Relaxed structures: SnGeSi4N8

One point defect at a time was put into SnGeSi4N8: N vacancy (site 1 of 8); Ge-on-Si antisite (site 3 of 4). The perfect cell has 28 atoms. Its lattice was held, and the atoms relaxed.

A neutral N vacancy (site 1 of 8) in SnGeSi4N8 (Pm), 28-atom cell, spin-polarized, relaxed in PBEsol (VASP):
27
Lattice="0 -6.0336 0 7.9028 0 0.1501 -3.8214 3.0168 6.7484" pbc="T T T"
N 5.488 -3.017 0.295
N 5.347 0 0.267
Si 5.411 -4.565 1.254
Si 5.411 -1.468 1.254
Si 2.422 -4.547 1.639
Si 2.422 -1.486 1.639
N -1.137 -4.654 2.13
N 1.735 -3.017 2.08
N -1.137 -1.38 2.13
N 1.661 0 2.118
N 4.029 -4.519 2.301
N 4.029 -1.515 2.301
Sn -0.197 -3.017 2.598
Sn -0.123 0 3.278
Si 4.216 -1.533 4.035
Si 4.216 1.533 4.035
N 5.059 -3.017 4.543
N 0.14 -3.017 4.614
N 4.843 0 4.632
N 2.636 -1.56 4.829
N 2.636 1.56 4.829
Si 1.743 -3.017 5.289
Si 1.987 0 5.324
Ge -1.41 -3.017 5.612
Ge -1.538 0 5.598
N -1.44 -1.509 6.637
N -1.44 1.509 6.637

A neutral Ge-on-Si antisite (site 3 of 4) in SnGeSi4N8 (Pm), 28-atom cell, relaxed in PBEsol (VASP):
28
Lattice="0 -6.0336 0 7.9028 0 0.1501 -3.8214 3.0168 6.7484" pbc="T T T"
N 5.195 -3.017 0.296
N 5.262 0 0.269
Si 5.302 -4.524 1.188
Si 5.302 -1.51 1.188
Si 2.446 -4.521 1.741
Si 2.446 -1.513 1.741
N 6.817 -4.505 1.947
N 6.817 -1.529 1.947
N 1.724 -3.017 2.205
N 1.743 0 2.235
N 4.056 -4.53 2.385
N 4.056 -1.504 2.385
Sn -0.233 -3.017 2.742
Sn -0.238 0 2.653
Si 4.284 -1.52 4.114
Si 4.284 1.52 4.114
N 5.157 -3.017 4.571
N 0.042 0 4.625
N 5.08 0 4.606
N 0.158 -3.017 4.702
N 2.696 -1.576 4.865
N 2.696 1.576 4.865
Ge 1.77 0 5.243
Si 1.789 -3.017 5.301
Ge -1.363 -3.017 5.727
Ge -1.416 0 5.724
N -1.463 -1.511 6.749
N -1.463 1.511 6.749
